Relaxed structures from a DFT study of Ag on Zn's site in ZnO (P63mc)

They can include metastable forms and reference structures, such as a clean host or a free molecule. Learned potentials proposed many of the starting structures, and made any amorphous part.

A periodic cell (36 O and 36 Zn atoms), relaxed in r2SCAN:
72
Lattice="9.7064 0 0 4.8532 8.406 0 0 0 10.4233" pbc="T T T"
O 3.23 1.864 1.975
O 6.466 1.864 1.975
O 9.701 1.864 1.976
O 4.848 4.666 1.975
O 8.083 4.666 1.976
O 11.319 4.666 1.976
O 6.465 7.468 1.976
O 9.701 7.468 1.976
O 12.936 7.468 1.976
Zn 1.611 0.929 2.606
Zn 4.847 0.93 2.606
Zn 8.082 0.929 2.606
Zn 3.229 3.731 2.606
Zn 6.464 3.731 2.606
Zn 9.7 3.731 2.607
Zn 4.847 6.533 2.606
Zn 8.082 6.533 2.607
Zn 11.318 6.533 2.607
O 1.623 0.938 4.582
O 4.859 0.938 4.582
O 8.095 0.938 4.582
O 3.241 3.74 4.582
O 6.477 3.74 4.582
O 9.712 3.74 4.583
O 4.859 6.542 4.582
O 8.094 6.542 4.583
O 11.33 6.542 4.583
Zn 3.242 1.872 5.209
Zn 6.478 1.873 5.209
Zn 9.713 1.873 5.21
Zn 4.86 4.675 5.209
Zn 8.095 4.674 5.21
Zn 11.331 4.674 5.21
Zn 6.477 7.476 5.21
Zn 9.713 7.476 5.21
Zn 12.948 7.476 5.21
O 3.23 1.864 7.186
O 6.466 1.864 7.186
O 9.701 1.864 7.187
O 4.848 4.666 7.186
O 8.083 4.666 7.188
O 11.319 4.666 7.188
O 6.466 7.468 7.187
O 9.701 7.468 7.188
O 12.936 7.468 7.187
Zn 1.611 0.929 7.818
Zn 4.847 0.93 7.818
Zn 8.082 0.929 7.818
Zn 3.229 3.731 7.818
Zn 6.464 3.731 7.818
Zn 9.7 3.731 7.819
Zn 4.847 6.533 7.818
Zn 8.082 6.533 7.819
Zn 11.317 6.533 7.819
O 1.623 0.938 9.794
O 4.859 0.938 9.793
O 8.094 0.938 9.794
O 3.241 3.74 9.793
O 6.477 3.74 9.793
O 9.712 3.74 9.795
O 4.859 6.542 9.794
O 8.094 6.542 9.795
O 11.33 6.542 9.795
Zn 3.242 1.872 10.42
Zn 6.478 1.873 10.42
Zn 9.713 1.873 10.421
Zn 4.86 4.675 10.42
Zn 8.095 4.674 10.422
Zn 11.331 4.674 10.421
Zn 6.477 7.476 10.421
Zn 9.713 7.476 10.421
Zn 12.948 7.476 10.421

A periodic cell (1 Ag, 36 O and 35 Zn atoms, charge -1), relaxed in r2SCAN:
72
Lattice="9.7064 0 0 4.8532 8.406 0 0 0 10.4233" pbc="T T T"
Zn 4.857 4.67 0.003
Ag 9.755 1.901 0.151
O 3.243 1.867 1.976
O 6.469 1.868 1.976
O 4.854 4.667 1.98
O 8.083 4.671 1.98
O 11.331 4.673 1.975
O 6.472 7.462 1.98
O 9.709 7.47 1.966
O 12.944 7.464 1.976
O 9.706 1.865 2.412
Zn 1.651 0.912 2.626
Zn 4.855 0.927 2.587
Zn 8.057 0.911 2.63
Zn 3.231 3.73 2.596
Zn 6.471 3.73 2.601
Zn 9.709 3.773 2.625
Zn 4.851 6.535 2.602
Zn 8.094 6.537 2.589
Zn 11.321 6.538 2.587
O 1.668 0.914 4.618
O 4.862 0.927 4.561
O 8.061 0.915 4.623
O 3.253 3.743 4.569
O 6.47 3.739 4.574
O 9.717 3.786 4.617
O 4.858 6.531 4.575
O 8.102 6.543 4.564
O 11.323 6.547 4.562
Zn 9.722 1.875 5.115
Zn 3.264 1.879 5.206
Zn 6.464 1.873 5.212
Zn 4.862 4.672 5.226
Zn 8.084 4.682 5.208
Zn 11.35 4.687 5.204
Zn 6.481 7.458 5.209
Zn 9.713 7.474 5.221
Zn 12.945 7.459 5.212
O 9.709 1.866 7.114
O 3.258 1.879 7.166
O 6.451 1.879 7.171
O 4.85 4.665 7.196
O 8.061 4.679 7.167
O 11.349 4.68 7.164
O 6.467 7.439 7.168
O 12.944 7.445 7.171
O 9.708 7.47 7.193
Zn 1.609 0.931 7.76
Zn 4.852 0.935 7.842
Zn 8.097 0.935 7.768
Zn 3.226 3.727 7.827
Zn 6.471 3.729 7.828
Zn 9.703 3.726 7.757
Zn 4.85 6.536 7.829
Zn 8.085 6.533 7.841
Zn 11.326 6.532 7.841
O 1.833 0.808 9.662
O 7.92 0.834 9.677
O 9.709 3.991 9.658
O 4.868 0.944 9.805
O 3.248 3.74 9.8
O 6.467 3.746 9.801
O 4.862 6.525 9.8
O 8.097 6.542 9.803
O 11.342 6.545 9.804
Zn 3.239 1.867 10.415
Zn 6.495 1.875 10.413
Zn 8.094 4.672 10.419
Zn 11.329 4.672 10.413
Zn 6.476 7.473 10.419
Zn 9.72 7.477 10.398
Zn 12.962 7.486 10.414

A periodic cell (1 Ag, 36 O and 35 Zn atoms, charge +1, atomic moments summing to 1.9 μB), relaxed in r2SCAN:
72
Lattice="9.7064 0 0 4.8532 8.406 0 0 0 10.4233" pbc="T T T"
Ag 9.72 1.864 0.024
Zn 8.065 4.697 0.027
Zn 11.355 4.694 0.021
Zn 12.946 7.429 0
O 3.232 1.869 1.962
O 6.48 1.869 1.965
O 4.856 4.668 1.966
O 8.087 4.682 1.991
O 11.328 4.681 1.984
O 6.47 7.485 1.966
O 9.712 7.477 1.966
O 12.951 7.485 1.967
O 9.702 1.912 2.194
Zn 1.64 0.928 2.628
Zn 4.854 0.935 2.596
Zn 8.064 0.925 2.641
Zn 3.239 3.737 2.606
Zn 6.467 3.737 2.611
Zn 4.857 6.534 2.6
Zn 8.091 6.558 2.611
Zn 11.327 6.554 2.611
Zn 9.705 3.805 2.676
O 1.638 0.935 4.596
O 4.866 0.935 4.567
O 8.097 0.936 4.608
O 3.246 3.745 4.575
O 6.479 3.738 4.58
O 9.719 3.765 4.638
O 4.863 6.537 4.569
O 8.1 6.545 4.58
O 11.335 6.548 4.58
Zn 3.263 1.882 5.194
Zn 6.472 1.876 5.205
Zn 9.726 1.882 5.199
Zn 4.864 4.675 5.209
Zn 8.082 4.685 5.221
Zn 11.353 4.69 5.219
Zn 6.479 7.466 5.2
Zn 9.717 7.479 5.21
Zn 12.957 7.466 5.204
O 3.252 1.875 7.166
O 6.463 1.869 7.18
O 9.711 1.86 7.196
O 4.853 4.661 7.187
O 8.082 4.663 7.195
O 11.332 4.668 7.194
O 6.469 7.443 7.167
O 12.944 7.45 7.175
O 9.707 7.469 7.189
Zn 1.646 0.912 7.744
Zn 8.075 0.918 7.749
Zn 4.851 0.93 7.808
Zn 3.237 3.731 7.814
Zn 6.465 3.732 7.817
Zn 9.707 3.738 7.783
Zn 4.854 6.527 7.808
Zn 8.088 6.533 7.814
Zn 11.321 6.536 7.811
O 1.777 0.818 9.69
O 7.967 0.839 9.711
O 4.862 0.935 9.788
O 3.231 3.726 9.795
O 6.483 3.727 9.798
O 9.709 3.904 9.75
O 4.857 6.522 9.79
O 8.107 6.534 9.788
O 11.326 6.538 9.79
Zn 3.248 1.864 10.416
Zn 6.462 1.87 10.422
Zn 4.856 4.653 10.419
Zn 6.482 7.427 10.418
Zn 9.71 7.475 10.417

A periodic cell (1 Ag, 36 O and 35 Zn atoms, atomic moments summing to 0.9 μB), relaxed in r2SCAN:
72
Lattice="9.7064 0 0 4.8532 8.406 0 0 0 10.4233" pbc="T T T"
Ag 9.663 1.825 0.085
O 3.255 1.863 1.966
O 6.498 1.865 1.959
O 4.857 4.666 1.97
O 8.096 4.67 1.973
O 11.337 4.678 1.965
O 6.482 7.462 1.972
O 9.717 7.472 1.965
O 12.957 7.485 1.961
O 9.751 1.882 2.299
Zn 1.677 0.9 2.647
Zn 4.874 0.93 2.59
Zn 8.089 0.927 2.639
Zn 3.237 3.73 2.597
Zn 6.477 3.735 2.594
Zn 9.718 3.786 2.643
Zn 4.86 6.534 2.596
Zn 8.103 6.536 2.601
Zn 11.336 6.544 2.589
O 1.668 0.917 4.623
O 4.874 0.935 4.562
O 8.088 0.926 4.615
O 3.253 3.74 4.569
O 6.479 3.74 4.566
O 9.723 3.776 4.62
O 4.866 6.534 4.567
O 8.11 6.543 4.571
O 11.338 6.547 4.562
Zn 9.738 1.88 5.139
Zn 3.272 1.879 5.208
Zn 6.478 1.88 5.202
Zn 4.867 4.673 5.208
Zn 8.089 4.681 5.207
Zn 11.355 4.687 5.206
Zn 6.487 7.455 5.209
Zn 9.725 7.479 5.205
Zn 12.959 7.461 5.202
O 9.716 1.867 7.142
O 3.252 1.872 7.178
O 6.454 1.876 7.171
O 4.851 4.662 7.183
O 8.071 4.673 7.173
O 11.343 4.673 7.176
O 6.472 7.446 7.175
O 12.946 7.444 7.171
O 9.712 7.469 7.184
Zn 8.092 0.93 7.701
Zn 1.622 0.925 7.762
Zn 4.853 0.928 7.818
Zn 3.235 3.73 7.819
Zn 6.47 3.736 7.813
Zn 9.707 3.737 7.763
Zn 4.858 6.528 7.812
Zn 8.092 6.531 7.821
Zn 11.324 6.529 7.818
O 1.767 0.82 9.704
O 7.959 0.85 9.654
O 9.693 3.913 9.702
O 4.869 0.936 9.796
O 3.231 3.726 9.797
O 6.467 3.735 9.793
O 4.854 6.525 9.792
O 8.105 6.54 9.789
O 11.336 6.542 9.794
Zn 3.241 1.857 10.417
Zn 6.473 1.876 10.411
Zn 4.847 4.66 10.421
Zn 8.077 4.684 10.42
Zn 11.322 4.67 10.415
Zn 6.483 7.435 10.42
Zn 9.713 7.469 10.412
Zn 12.951 7.455 10.413

A periodic cell (1 Ag, 36 O and 35 Zn atoms, atomic moments summing to 0.9 μB), relaxed in r2SCAN:
72
Lattice="9.7064 0 0 4.8532 8.406 0 0 0 10.4233" pbc="T T T"
Ag 9.491 1.735 0.18
O 6.516 1.867 1.938
O 12.964 7.511 1.938
O 3.272 1.878 1.952
O 4.862 4.676 1.959
O 8.1 4.679 1.963
O 11.354 4.696 1.954
O 6.485 7.477 1.961
O 9.715 7.475 1.952
O 9.803 1.921 2.293
Zn 1.718 0.906 2.645
Zn 4.886 0.935 2.565
Zn 8.116 0.949 2.631
Zn 3.244 3.739 2.588
Zn 6.481 3.74 2.57
Zn 9.734 3.833 2.641
Zn 4.862 6.544 2.571
Zn 8.099 6.543 2.591
Zn 11.343 6.562 2.565
O 4.868 0.938 4.539
O 6.483 3.751 4.543
O 4.871 6.541 4.544
O 11.335 6.549 4.54
O 1.667 0.924 4.613
O 8.092 0.936 4.595
O 3.253 3.748 4.563
O 9.723 3.784 4.611
O 8.107 6.549 4.564
Zn 9.742 1.889 5.135
Zn 3.272 1.885 5.204
Zn 6.47 1.889 5.172
Zn 4.873 4.682 5.195
Zn 8.09 4.687 5.206
Zn 11.355 4.695 5.209
Zn 6.484 7.464 5.207
Zn 9.727 7.484 5.195
Zn 12.959 7.461 5.171
O 6.429 1.883 7.136
O 9.699 1.862 7.127
O 12.933 7.427 7.136
O 3.232 1.871 7.173
O 4.846 4.666 7.169
O 8.075 4.67 7.173
O 11.323 4.663 7.177
O 6.465 7.458 7.173
O 9.705 7.471 7.171
Zn 8.066 0.92 7.64
Zn 1.6 0.935 7.785
Zn 4.84 0.93 7.803
Zn 3.231 3.733 7.809
Zn 6.464 3.735 7.796
Zn 9.697 3.716 7.791
Zn 4.848 6.532 7.796
Zn 8.085 6.534 7.806
Zn 11.313 6.526 7.805
O 7.892 0.819 9.575
O 1.695 0.862 9.732
O 9.683 3.834 9.736
O 4.834 0.931 9.78
O 3.235 3.733 9.784
O 6.463 3.735 9.777
O 4.849 6.53 9.777
O 8.092 6.538 9.778
O 11.313 6.518 9.781
Zn 3.209 1.865 10.402
Zn 6.443 1.872 10.382
Zn 11.31 4.642 10.403
Zn 4.846 4.665 10.41
Zn 8.08 4.68 10.407
Zn 12.93 7.444 10.382
Zn 6.477 7.454 10.407
Zn 9.703 7.468 10.399

A periodic cell (1 Ag, 36 O and 35 Zn atoms, atomic moments summing to 0.9 μB), relaxed in r2SCAN:
72
Lattice="9.7064 0 0 4.8532 8.406 0 0 0 10.4233" pbc="T T T"
Zn 8.025 4.708 0.029
Zn 6.49 7.361 0.028
O 9.724 7.467 1.949
O 3.266 1.853 1.955
O 6.503 1.864 1.955
O 4.856 4.661 1.95
O 8.092 4.666 1.988
O 11.337 4.677 1.952
O 6.488 7.448 1.988
O 12.964 7.476 1.951
O 9.761 1.877 2.112
Zn 1.657 0.913 2.613
Zn 4.887 0.924 2.581
Zn 8.131 0.94 2.577
Zn 3.237 3.722 2.577
Zn 6.469 3.726 2.59
Zn 9.723 3.746 2.609
Zn 4.855 6.524 2.592
Zn 8.12 6.534 2.603
Zn 11.343 6.545 2.577
O 1.663 0.922 4.595
O 4.885 0.939 4.554
O 8.113 0.942 4.57
O 3.253 3.739 4.551
O 6.483 3.745 4.561
O 9.73 3.756 4.59
O 4.869 6.532 4.562
O 8.125 6.544 4.569
O 11.351 6.548 4.551
Zn 3.274 1.877 5.191
Zn 6.498 1.88 5.188
Zn 9.745 1.875 5.168
Zn 4.867 4.671 5.198
Zn 8.103 4.679 5.186
Zn 11.354 4.686 5.188
Zn 6.496 7.455 5.185
Zn 9.739 7.483 5.194
Zn 12.968 7.483 5.186
O 3.266 1.86 7.165
O 6.488 1.867 7.159
O 9.744 1.867 7.168
O 4.849 4.654 7.173
O 8.072 4.671 7.152
O 11.341 4.673 7.162
O 6.481 7.429 7.15
O 9.723 7.464 7.17
O 12.958 7.46 7.156
Zn 1.656 0.891 7.747
Zn 9.702 3.755 7.747
Zn 4.88 0.924 7.796
Zn 8.11 0.926 7.757
Zn 3.232 3.72 7.796
Zn 6.473 3.73 7.793
Zn 4.861 6.523 7.79
Zn 8.104 6.528 7.806
Zn 11.342 6.535 7.797
O 1.862 0.716 9.701
O 8.065 0.902 9.709
O 9.657 4.012 9.702
O 4.922 0.936 9.771
O 3.212 3.702 9.777
O 6.464 3.734 9.774
O 4.86 6.506 9.772
O 8.126 6.537 9.774
O 11.366 6.565 9.772
Ag 9.968 1.989 10.243
Zn 3.303 1.832 10.411
Zn 6.533 1.871 10.407
Zn 4.832 4.639 10.402
Zn 11.342 4.711 10.408
Zn 9.731 7.475 10.395
Zn 12.981 7.492 10.402

A periodic cell (1 Ag, 70 O and 69 Zn atoms, charge -1), relaxed in r2SCAN:
140
Lattice="9.7064 5.604 -5.2116 3.2355 11.208 5.2116 11.3242 -2.802 5.2116" pbc="T T T"
O 8.079 4.658 -3.242
O 11.334 4.659 -3.236
O 9.699 7.468 -2.798
Zn 6.468 3.725 -2.611
Zn 9.707 3.748 -2.618
Zn 8.045 6.512 -2.572
Zn 11.359 6.516 -2.579
O 6.474 3.731 -0.632
O 9.708 3.742 -0.639
O 12.933 3.728 -0.644
O 16.131 3.736 -0.638
O 8.049 6.514 -0.573
O 11.365 6.515 -0.578
O 14.564 6.54 -0.638
O 12.937 9.336 -0.637
O 9.707 9.385 -0.577
O 11.33 12.142 -0.638
Zn 9.708 7.472 -0.087
Zn 3.258 1.87 -0.007
Zn 6.498 1.868 -0.001
Zn 9.722 1.872 -0.025
Zn 12.959 1.863 -0.018
Zn 4.863 4.675 -0.006
Zn 8.09 4.655 0.017
Zn 11.328 4.656 0.015
Zn 14.537 4.675 -0.007
Zn 17.779 4.666 -0.017
Zn 6.46 7.479 0.017
Zn 12.958 7.477 0.01
Zn 16.18 7.47 -0.014
Zn 8.079 10.282 0.016
Zn 11.337 10.284 0.01
Zn 14.55 10.268 -0.017
Zn 12.943 13.078 -0.015
O 9.695 1.871 1.939
O 12.964 1.872 1.945
O 9.705 7.47 1.933
O 4.856 -0.942 1.966
O 3.249 1.863 1.977
O 6.478 1.867 1.978
O 16.183 1.871 1.974
O 1.621 4.684 1.977
O 4.851 4.668 1.974
O 8.086 4.661 1.992
O 11.32 4.654 1.991
O 14.55 4.669 1.97
O 17.781 4.667 1.97
O 6.461 7.475 1.991
O 12.947 7.472 1.986
O 16.183 7.468 1.966
O 19.409 7.485 1.976
O 8.074 10.277 1.992
O 11.327 10.277 1.986
O 14.556 10.272 1.963
O 17.786 10.281 1.966
O 9.7 13.067 1.97
O 12.941 13.081 1.966
O 16.18 13.064 1.967
Zn 4.863 0.923 2.593
Zn 8.102 0.926 2.594
Zn 11.328 0.933 2.572
Zn 14.562 0.935 2.603
Zn 3.226 3.729 2.59
Zn 6.466 3.732 2.602
Zn 9.704 3.716 2.617
Zn 12.939 3.722 2.617
Zn 16.167 3.737 2.6
Zn 4.847 6.536 2.601
Zn 8.097 6.543 2.58
Zn 11.309 6.536 2.58
Zn 14.565 6.531 2.596
Zn 17.807 6.53 2.595
Zn 21.03 6.579 2.634
Zn 6.453 9.348 2.618
Zn 9.699 9.325 2.581
Zn 12.941 9.339 2.601
Zn 16.178 9.337 2.584
Zn 19.406 9.352 2.594
Zn 8.075 12.146 2.617
Zn 11.321 12.149 2.596
Zn 14.558 12.143 2.584
Zn 17.806 12.147 2.59
Zn 16.185 14.931 2.593
O 9.506 -1.984 4.481
O 11.327 1.196 4.471
O 5.081 12.014 4.471
O 8.083 0.937 4.571
O 14.575 0.942 4.58
O 6.462 3.736 4.58
O 16.176 3.739 4.58
O 9.684 3.768 4.586
O 12.966 3.78 4.586
O 4.85 6.529 4.58
O 8.092 6.54 4.563
O 11.321 6.54 4.561
O 17.801 6.535 4.573
O 14.573 6.552 4.566
O 3.236 9.332 4.571
O 6.487 9.303 4.586
O 9.707 9.335 4.561
O 12.944 9.341 4.573
O 16.186 9.349 4.559
O 19.403 9.335 4.568
O 8.138 12.14 4.587
O 11.343 12.145 4.565
O 14.572 12.144 4.559
O 17.809 12.149 4.56
O 21.008 12.1 4.574
Zn 9.697 1.878 5.206
Zn 12.955 1.886 5.205
Zn 8.076 4.682 5.199
Zn 11.32 4.666 5.196
Zn 14.574 4.693 5.21
Zn 6.475 7.455 5.2
Zn 9.708 7.472 5.197
Zn 12.943 7.466 5.186
Zn 16.189 7.483 5.188
Zn 4.858 10.261 5.205
Zn 8.085 10.271 5.195
Zn 11.321 10.277 5.187
Zn 14.564 10.276 5.182
Zn 17.8 10.29 5.194
Zn 21.025 10.25 5.205
Zn 19.427 13.083 5.204
Zn 22.638 13.062 5.195
Ag 11.357 -0.916 5.362
O 11.318 4.676 7.178
O 14.562 4.676 7.189
O 9.713 7.476 7.173
O 12.943 7.459 7.151
O 16.174 7.461 7.151
O 11.313 10.282 7.152
O 14.562 10.276 7.152
O 17.81 10.29 7.157
Zn 12.937 3.75 7.805
Zn 11.332 6.546 7.813
Zn 14.559 6.553 7.806
Zn 9.718 9.341 7.813
Zn 12.946 9.342 7.788
Zn 16.178 9.344 7.784

A periodic cell (70 O and 70 Zn atoms), relaxed in r2SCAN:
140
Lattice="9.7064 5.604 -5.2116 3.2355 11.208 5.2116 11.3242 -2.802 5.2116" pbc="T T T"
O 8.091 4.671 -3.237
O 11.323 4.669 -3.236
O 9.706 7.471 -3.236
Zn 6.473 3.738 -2.609
Zn 9.708 3.737 -2.602
Zn 8.091 6.539 -2.602
Zn 11.321 6.535 -2.604
O 1.615 0.932 -0.63
O 6.474 3.738 -0.63
O 9.71 3.738 -0.623
O 12.944 3.737 -0.625
O 16.178 3.738 -0.635
O 8.092 6.54 -0.624
O 11.327 6.539 -0.625
O 14.561 6.539 -0.634
O 9.709 9.341 -0.625
O 12.943 9.341 -0.634
O 11.326 12.143 -0.635
Zn 3.232 1.866 -0.004
Zn 6.474 1.871 -0.004
Zn 9.708 1.869 0.005
Zn 12.946 1.871 0.007
Zn 4.857 4.672 -0.004
Zn 8.092 4.672 0.005
Zn 11.329 4.673 0.007
Zn 14.564 4.673 -0.004
Zn 17.795 4.671 -0.006
Zn 6.473 7.473 0.005
Zn 9.712 7.475 0.006
Zn 12.947 7.475 -0.003
Zn 16.178 7.472 -0.005
Zn 8.094 10.276 0.007
Zn 11.329 10.277 -0.004
Zn 14.56 10.275 -0.005
Zn 12.942 13.076 -0.005
O 4.848 -0.937 1.974
O 3.23 1.865 1.975
O 6.468 1.867 1.975
O 9.703 1.867 1.98
O 12.94 1.868 1.983
O 16.178 1.868 1.975
O 1.613 4.666 1.975
O 4.851 4.669 1.975
O 8.086 4.669 1.98
O 11.323 4.67 1.983
O 14.561 4.671 1.975
O 17.797 4.67 1.975
O 6.468 7.47 1.98
O 9.705 7.471 1.983
O 12.943 7.473 1.976
O 16.18 7.473 1.976
O 19.413 7.47 1.977
O 8.088 10.273 1.983
O 11.325 10.275 1.975
O 14.561 10.275 1.976
O 17.795 10.273 1.977
O 9.707 13.077 1.975
O 12.943 13.077 1.975
O 16.176 13.076 1.976
Zn 4.849 0.932 2.596
Zn 8.084 0.931 2.6
Zn 11.32 0.932 2.605
Zn 14.563 0.936 2.606
Zn 3.232 3.733 2.596
Zn 6.467 3.734 2.601
Zn 9.703 3.734 2.605
Zn 12.945 3.738 2.607
Zn 16.179 3.736 2.603
Zn 4.849 6.536 2.601
Zn 8.085 6.536 2.605
Zn 11.328 6.54 2.607
Zn 14.562 6.539 2.603
Zn 17.798 6.538 2.609
Zn 21.028 6.535 2.608
Zn 6.467 9.338 2.605
Zn 9.71 9.342 2.606
Zn 12.944 9.342 2.603
Zn 16.179 9.341 2.609
Zn 19.41 9.337 2.608
Zn 8.092 12.144 2.606
Zn 11.325 12.144 2.603
Zn 14.561 12.144 2.61
Zn 17.791 12.14 2.608
Zn 16.174 14.942 2.608
O 9.705 -1.868 4.579
O 8.088 0.934 4.579
O 11.322 0.933 4.582
O 14.562 0.935 4.584
O 6.47 3.736 4.58
O 9.705 3.735 4.583
O 12.944 3.737 4.585
O 16.181 3.737 4.581
O 4.853 6.538 4.579
O 8.087 6.537 4.582
O 11.326 6.539 4.585
O 14.563 6.54 4.581
O 17.799 6.539 4.588
O 3.235 9.339 4.579
O 6.468 9.339 4.582
O 9.708 9.341 4.585
O 12.945 9.342 4.581
O 16.181 9.342 4.588
O 19.415 9.341 4.586
O 8.09 12.143 4.584
O 11.327 12.144 4.581
O 14.563 12.144 4.588
O 17.797 12.144 4.586
O 21.032 12.144 4.577
Zn 11.321 -0.936 5.208
Zn 9.704 1.867 5.209
Zn 12.939 1.866 5.207
Zn 8.086 4.669 5.209
Zn 11.322 4.668 5.208
Zn 14.564 4.672 5.207
Zn 6.468 7.47 5.209
Zn 9.704 7.47 5.208
Zn 12.946 7.474 5.207
Zn 16.18 7.473 5.216
Zn 4.85 10.272 5.208
Zn 8.085 10.272 5.207
Zn 11.328 10.276 5.207
Zn 14.562 10.275 5.216
Zn 17.8 10.277 5.218
Zn 21.035 10.277 5.208
Zn 19.417 13.08 5.208
Zn 22.649 13.077 5.205
O 11.319 4.667 7.187
O 14.557 4.669 7.186
O 9.701 7.469 7.187
O 12.939 7.471 7.186
O 16.175 7.471 7.191
O 11.321 10.273 7.186
O 14.557 10.273 7.191
O 17.793 10.273 7.194
Zn 12.939 3.733 7.807
Zn 11.32 6.535 7.807
Zn 14.555 6.536 7.812
Zn 9.702 9.338 7.807
Zn 12.938 9.338 7.811
Zn 16.173 9.338 7.816

A periodic cell (1 Ag, 70 O and 69 Zn atoms, charge +1, atomic moments summing to 1.9 μB), relaxed in r2SCAN:
140
Lattice="9.7064 5.604 -5.2116 3.2355 11.208 5.2116 11.3242 -2.802 5.2116" pbc="T T T"
O 8.092 4.675 -3.231
O 11.316 4.688 -3.236
O 9.674 7.509 -3.001
Zn 6.469 3.733 -2.606
Zn 9.711 3.741 -2.592
Zn 8.046 6.522 -2.553
Zn 11.328 6.538 -2.572
O 6.472 3.735 -0.631
O 9.708 3.739 -0.618
O 12.933 3.738 -0.631
O 16.158 3.735 -0.639
O 8.079 6.53 -0.586
O 11.331 6.538 -0.602
O 14.559 6.542 -0.639
O 12.946 9.338 -0.63
O 9.715 9.367 -0.568
O 11.336 12.144 -0.626
Zn 3.257 1.868 -0.011
Zn 6.483 1.87 0
Zn 9.709 1.871 0.003
Zn 12.945 1.874 0.001
Zn 4.861 4.671 -0.003
Zn 8.086 4.66 0.017
Zn 11.325 4.671 0.016
Zn 14.545 4.678 -0.011
Zn 17.762 4.665 -0.001
Zn 6.461 7.47 0.017
Zn 9.705 7.481 0.007
Zn 12.952 7.48 0.01
Zn 16.177 7.464 -0.006
Zn 8.081 10.281 0.026
Zn 11.351 10.285 0.025
Zn 14.567 10.26 0.009
Zn 12.959 13.059 0.011
O 4.841 -0.933 1.971
O 3.217 1.866 1.966
O 6.467 1.864 1.979
O 9.704 1.863 1.981
O 12.948 1.871 1.978
O 16.182 1.871 1.97
O 1.616 4.675 1.986
O 4.848 4.662 1.973
O 8.082 4.661 1.988
O 11.321 4.667 1.989
O 14.56 4.669 1.966
O 17.792 4.668 1.971
O 6.463 7.462 1.987
O 9.704 7.471 1.986
O 12.944 7.472 1.983
O 16.184 7.468 1.974
O 19.412 7.483 1.986
O 8.081 10.275 1.997
O 11.33 10.279 1.997
O 14.56 10.273 1.986
O 17.787 10.28 1.978
O 9.712 13.078 1.975
O 12.947 13.084 1.987
O 16.168 13.08 1.983
Zn 4.844 0.934 2.592
Zn 8.082 0.93 2.602
Zn 11.329 0.935 2.58
Zn 14.569 0.938 2.603
Zn 3.234 3.732 2.605
Zn 6.462 3.731 2.609
Zn 9.7 3.733 2.606
Zn 12.947 3.741 2.603
Zn 16.171 3.735 2.602
Zn 4.849 6.526 2.612
Zn 8.085 6.533 2.605
Zn 11.324 6.541 2.607
Zn 14.563 6.535 2.596
Zn 17.8 6.535 2.609
Zn 6.466 9.329 2.61
Zn 9.708 9.341 2.607
Zn 12.944 9.338 2.614
Zn 16.177 9.336 2.607
Zn 19.403 9.358 2.61
Zn 8.095 12.147 2.608
Zn 11.328 12.149 2.609
Zn 14.56 12.139 2.618
Zn 17.786 12.149 2.601
Zn 16.169 14.946 2.603
Zn 21.027 6.602 2.679
O 9.576 -1.971 4.525
O 11.336 1.092 4.545
O 5.014 12.032 4.472
O 8.101 0.925 4.586
O 14.557 0.934 4.585
O 6.473 3.726 4.585
O 9.699 3.747 4.583
O 16.177 3.733 4.578
O 12.951 3.757 4.58
O 4.859 6.521 4.588
O 8.094 6.533 4.582
O 11.326 6.54 4.583
O 14.564 6.535 4.569
O 17.808 6.528 4.581
O 3.241 9.328 4.584
O 6.482 9.311 4.586
O 9.71 9.341 4.587
O 12.949 9.341 4.593
O 16.182 9.339 4.588
O 19.412 9.338 4.583
O 8.109 12.142 4.585
O 11.332 12.147 4.586
O 14.563 12.142 4.597
O 21.02 12.119 4.576
O 17.793 12.15 4.578
Ag 11.342 -0.949 5.249
Zn 9.685 1.899 5.23
Zn 12.976 1.913 5.231
Zn 8.077 4.674 5.212
Zn 11.32 4.677 5.205
Zn 14.573 4.681 5.209
Zn 6.477 7.449 5.218
Zn 9.704 7.472 5.206
Zn 12.949 7.467 5.196
Zn 16.186 7.46 5.185
Zn 4.869 10.233 5.214
Zn 8.086 10.268 5.201
Zn 11.326 10.278 5.2
Zn 14.565 10.274 5.21
Zn 17.8 10.285 5.2
Zn 21.034 10.252 5.212
Zn 22.638 13.015 5.222
Zn 19.411 13.075 5.201
O 11.322 4.665 7.183
O 14.563 4.662 7.185
O 16.177 7.441 7.157
O 9.702 7.471 7.187
O 12.945 7.451 7.175
O 11.319 10.272 7.183
O 14.561 10.267 7.202
O 17.812 10.286 7.172
Zn 16.206 9.313 7.742
Zn 12.943 3.748 7.82
Zn 11.318 6.533 7.803
Zn 14.564 6.528 7.811
Zn 9.694 9.34 7.8
Zn 12.931 9.319 7.775
